Relaxed structures: TiNb2Mo

In TiNb2Mo, every Nb atom was replaced by V or Zr. Each began in the structure of TiNb2Mo, and the atoms and the lattice relaxed within its symmetry.

TiNb2Mo (Fm-3m), relaxed in LDA (VASP):
{"group": "Fm-3m", "cell": {"a": 6.364}, "sites": [["Mo", "4b", 0, 0, 0.5], ["Nb", "8c", 0.25, 0.25, 0.25], ["Ti", "4a", 0, 0, 0]]}

TiNb2Mo (Fm-3m), relaxed in OFR2 (VASP):
{"group": "Fm-3m", "cell": {"a": 6.437}, "sites": [["Mo", "4b", 0, 0, 0.5], ["Nb", "8c", 0.25, 0.25, 0.25], ["Ti", "4a", 0, 0, 0]]}

TiV2Mo (Fm-3m), relaxed in r2SCAN+rVV10 (VASP):
{"group": "Fm-3m", "cell": {"a": 6.152}, "sites": [["Mo", "4b", 0, 0, 0.5], ["Ti", "4a", 0, 0, 0], ["V", "8c", 0.25, 0.25, 0.25]]}

TiV2Mo (Fm-3m), relaxed in OFR2 (VASP):
{"group": "Fm-3m", "cell": {"a": 6.133}, "sites": [["Mo", "4b", 0, 0, 0.5], ["Ti", "4a", 0, 0, 0], ["V", "8c", 0.25, 0.25, 0.25]]}

TiZr2Mo (Fm-3m), unstable to distortion according to a learned potential, relaxed in PBEsol (Quantum ESPRESSO):
{"group": "Fm-3m", "cell": {"a": 6.671}, "sites": [["Mo", "4b", 0, 0, 0.5], ["Ti", "4a", 0, 0, 0], ["Zr", "8c", 0.25, 0.25, 0.25]]}

TiZr2Mo (Fm-3m), unstable to distortion according to a learned potential, relaxed in LDA (VASP):
{"group": "Fm-3m", "cell": {"a": 6.613}, "sites": [["Mo", "4b", 0, 0, 0.5], ["Ti", "4a", 0, 0, 0], ["Zr", "8c", 0.25, 0.25, 0.25]]}

TiZr2Mo (Fm-3m), unstable to distortion according to a learned potential, relaxed in OFR2 (VASP):
{"group": "Fm-3m", "cell": {"a": 6.715}, "sites": [["Mo", "4b", 0, 0, 0.5], ["Ti", "4a", 0, 0, 0], ["Zr", "8c", 0.25, 0.25, 0.25]]}

TiV2Mo (Fm-3m), held on the lattice of TiNb2Mo, spin-polarized, relaxed in r2SCAN (VASP) (doubtful):
{"group": "Fm-3m", "cell": {"a": 6.475}, "sites": [["Mo", "4b", 0, 0, 0.5], ["Ti", "4a", 0, 0, 0], ["V", "8c", 0.25, 0.25, 0.25]]}

TiV2Mo (Fm-3m), held on the lattice of TiNb2Mo, spin-polarized, relaxed in PBEsol (Quantum ESPRESSO):
{"group": "Fm-3m", "cell": {"a": 6.408}, "sites": [["Mo", "4b", 0, 0, 0.5], ["Ti", "4a", 0, 0, 0], ["V", "8c", 0.25, 0.25, 0.25]]}

TiV2Mo (Fm-3m), held on the lattice of TiNb2Mo, spin-polarized, relaxed in LDA (VASP) (doubtful):
{"group": "Fm-3m", "cell": {"a": 6.364}, "sites": [["Mo", "4b", 0, 0, 0.5], ["Ti", "4a", 0, 0, 0], ["V", "8c", 0.25, 0.25, 0.25]]}

TiV2Mo (Fm-3m), held on the lattice of TiNb2Mo, spin-polarized, relaxed in OFR2 (VASP) (doubtful):
{"group": "Fm-3m", "cell": {"a": 6.437}, "sites": [["Mo", "4b", 0, 0, 0.5], ["Ti", "4a", 0, 0, 0], ["V", "8c", 0.25, 0.25, 0.25]]}
